Crystal record: Sr3FeSn2Sb (Cmce)

The starting structure is that of Sr3AlSb3 (Cmce), with Al replaced by Fe, and the Sb on one of its sites replaced by Sn.

VASP relaxed the atoms and the lattice in PBE, with PBE PAW potentials (Fe_pv, Sr_sv, Sn_d, Sb), a 520 eV cutoff, Gaussian smearing of 0.1 eV and 4×4×2 k-points along the computed cell's own vectors. The spins are collinear and spin–orbit coupling is left out, so no moment has an orbital part. An atom's moment is the part within a sphere round it, so the atoms' moments needn't add up to the cell's. In a test, such moments on V to Ni lay typically 0.2 to 0.4 μB from measured ordered moments. In a test, a search of spin orders like the one below ended with antiparallel spins for three in four known antiferromagnets, and with parallel ones for seven in eight ferromagnets.

Computing times, on virtual CPUs of a shared Intel Xeon server
Method | k-points | Work | Runs | Total CPU time
PBE (VASP) | 4×4×2 | 1 cell of 28 atoms, relaxed | 11 | 40 h
A total includes any relaxation, mostly from another method's geometry, and further runs for band edges, spin states, other properties or references, whose cells and meshes can differ.

A machine-learned potential finds that the relaxed structure, once disturbed, distorts and gains about 24 meV per atom or more. The PBE formation energy is against the pure elements, each relaxed by the same method, and has no fitted corrections. In a test on known compounds, such values lay typically 0.05 eV per atom from measured enthalpies, and over 0.18 in one case of ten. It doesn't show whether the crystal is stable against other compounds.

Property | Method and value
Net spin moment of the 28-atom cell | PBE gives 0.00 μB
Formation energy | PBE gives −0.432 eV/atom
Volume | PBE gives 33.77 Å³ per atom

In PBE the state given has antiparallel spins that cancel, and no gap or one of under 0.1 eV. Its spins started with sizes of 3 μB on Fe. The crystal was first relaxed from a start with parallel spins, and two other patterns of signs were then tried at that geometry. The lower lay 4 meV per atom of Fe below the first state, so it was relaxed in its turn and is the one given. The first had parallel spins, with a net moment of 11.78 μB for this cell. So small a difference leaves the true order open. The relaxation kept the symmetry of the atoms and their starting spins. Any distortions of under 0.02 Å were then averaged out.

The crystal is orthorhombic (Cmce). Its 28-atom cell in POSCAR format:
Sr3FeSn2Sb
1.0
10.1024 -3.4672 0
10.1024 3.4672 0
0 0 13.4964
Fe Sr Sn Sb
4 12 8 4
Direct
0.9263 0.9263 0
0.5737 0.5737 0.5
0.0737 0.0737 0
0.4263 0.4263 0.5
0.8023 0.1977 0.3603
0.3023 0.6977 0.1397
0.6977 0.3023 0.8603
0.1977 0.8023 0.6397
0.1659 0.4993 0.8588
0.0007 0.3341 0.6412
0.3341 0.0007 0.3588
0.4993 0.1659 0.1412
0.8341 0.5007 0.1412
0.9993 0.6659 0.3588
0.6659 0.9993 0.6412
0.5007 0.8341 0.8588
0.6711 0.9934 0.9021
0.5066 0.8289 0.5979
0.8289 0.5066 0.4021
0.9934 0.6711 0.0979
0.3289 0.0066 0.0979
0.4934 0.1711 0.4021
0.1711 0.4934 0.5979
0.0066 0.3289 0.9021
0.2867 0.7133 0.3858
0.7867 0.2133 0.1142
0.2133 0.7867 0.8858
0.7133 0.2867 0.6142

Spin moments in μB, in the same order of atoms:
PBE: 2.48 −2.48 2.48 −2.48 −0.01 0.01 0.01 −0.01 0.02 −0.02 −0.02 0.02 0.02 −0.02 −0.02 0.02 −0.02 0.02 0.02 −0.02 −0.02 0.02 0.02 −0.02 −0.01 0.01 0.01 −0.01